Relaxed structures: HfCuZn

Films of HfCuZn with (10-10) faces were cut to different thicknesses. Each has the bulk's composition, and bare surfaces. Indices refer to the conventional cell of the ordered crystal (P-62m). The in-plane lattice was held at the bulk's, and all atoms relaxed.

The (10-10) surface of HfCuZn (P-62m), 5.8 Å film, relaxed in r2SCAN:
9
Lattice="6.7939 0 0 0 3.5139 0 0 0 17.7757" pbc="T T F"
Hf 4.789 0 6.695
Cu 0.05 1.757 6.925
Zn 2.531 1.757 7.284
Hf 0.623 0 8.888
Cu 3.321 0 8.888
Zn 5.096 1.757 8.888
Zn 2.531 1.757 10.492
Cu 0.05 1.757 10.85
Hf 4.789 0 11.081

The (10-10) surface of HfCuZn (P-62m), 5.8 Å film, relaxed in PBEsol:
9
Lattice="6.7531 0 0 0 3.4977 0 0 0 17.7757" pbc="T T F"
Hf 4.774 0 6.714
Cu 0.052 1.749 6.924
Zn 2.511 1.749 7.29
Hf 0.598 0 8.888
Cu 3.298 0 8.888
Zn 5.065 1.749 8.888
Zn 2.511 1.749 10.486
Cu 0.052 1.749 10.852
Hf 4.774 0 11.062

The (10-10) surface of HfCuZn (P-62m), 11.7 Å film, relaxed in r2SCAN:
18
Lattice="6.7939 0 0 0 3.5139 0 0 0 23.6242" pbc="T T F"
Hf 4.752 0 6.657
Cu 0.02 1.757 6.862
Zn 2.539 1.757 7.297
Hf 0.638 0 8.789
Cu 3.374 0 8.909
Zn 5.142 1.757 8.932
Zn 2.519 1.757 10.414
Cu 0.015 1.757 10.806
Hf 4.779 0 11.285
Hf 1.382 0 12.34
Cu 3.411 1.757 12.818
Zn 5.916 1.757 13.211
Cu 6.771 0 14.715
Zn 1.745 1.757 14.692
Hf 4.035 0 14.835
Zn 5.936 1.757 16.328
Cu 3.417 1.757 16.763
Hf 1.355 0 16.967

The (10-10) surface of HfCuZn (P-62m), 11.7 Å film, relaxed in PBEsol:
18
Lattice="6.7531 0 0 0 3.4977 0 0 0 23.6242" pbc="T T F"
Hf 4.742 0 6.687
Cu 0.029 1.749 6.88
Zn 2.525 1.749 7.319
Hf 0.631 0 8.806
Cu 3.351 0 8.926
Zn 5.112 1.749 8.947
Zn 2.495 1.749 10.425
Cu 0.009 1.749 10.811
Hf 4.741 0 11.283
Hf 1.365 0 12.341
Cu 3.386 1.749 12.813
Zn 5.872 1.749 13.199
Cu 6.728 0 14.699
Zn 1.735 1.749 14.677
Hf 4.008 0 14.818
Zn 5.902 1.749 16.305
Cu 3.405 1.749 16.744
Hf 1.365 0 16.937

The (10-10) surface of HfCuZn (P-62m), 17.5 Å film, relaxed in r2SCAN:
27
Lattice="6.7939 0 0 0 3.5139 0 0 0 29.4726" pbc="T T F"
Hf 4.747 0 6.622
Cu 0.012 1.757 6.836
Zn 2.534 1.757 7.271
Hf 0.633 0 8.765
Cu 3.375 0 8.883
Zn 5.142 1.757 8.909
Zn 2.51 1.757 10.381
Cu 0.009 1.757 10.796
Hf 4.785 0 11.261
Hf 1.388 0 12.324
Cu 3.404 1.757 12.783
Zn 5.936 1.757 13.213
Cu 0.004 0 14.736
Hf 4.03 0 14.736
Zn 1.753 1.757 14.736
Zn 5.936 1.757 16.26
Cu 3.404 1.757 16.69
Hf 1.388 0 17.149
Hf 4.785 0 18.211
Cu 0.009 1.757 18.677
Zn 2.51 1.757 19.091
Cu 3.375 0 20.589
Zn 5.142 1.757 20.564
Hf 0.633 0 20.707
Zn 2.534 1.757 22.201
Cu 0.012 1.757 22.637
Hf 4.747 0 22.85

The (10-10) surface of HfCuZn (P-62m), 17.5 Å film, relaxed in PBEsol:
27
Lattice="6.7531 0 0 0 3.4977 0 0 0 29.4726" pbc="T T F"
Hf 4.74 0 6.671
Cu 0.023 1.749 6.873
Zn 2.522 1.749 7.314
Hf 0.629 0 8.801
Cu 3.356 0 8.918
Zn 5.114 1.749 8.941
Zn 2.488 1.749 10.411
Cu 0.007 1.749 10.818
Hf 4.749 0 11.277
Hf 1.372 0 12.346
Cu 3.379 1.749 12.794
Zn 5.891 1.749 13.216
Hf 4.005 0 14.736
Cu 6.75 0 14.736
Zn 1.744 1.749 14.736
Zn 5.891 1.749 16.257
Cu 3.379 1.749 16.679
Hf 1.372 0 17.126
Hf 4.749 0 18.196
Cu 0.007 1.749 18.655
Zn 2.488 1.749 19.062
Zn 5.114 1.749 20.531
Cu 3.356 0 20.555
Hf 0.629 0 20.672
Zn 2.522 1.749 22.159
Cu 0.023 1.749 22.6
Hf 4.74 0 22.802
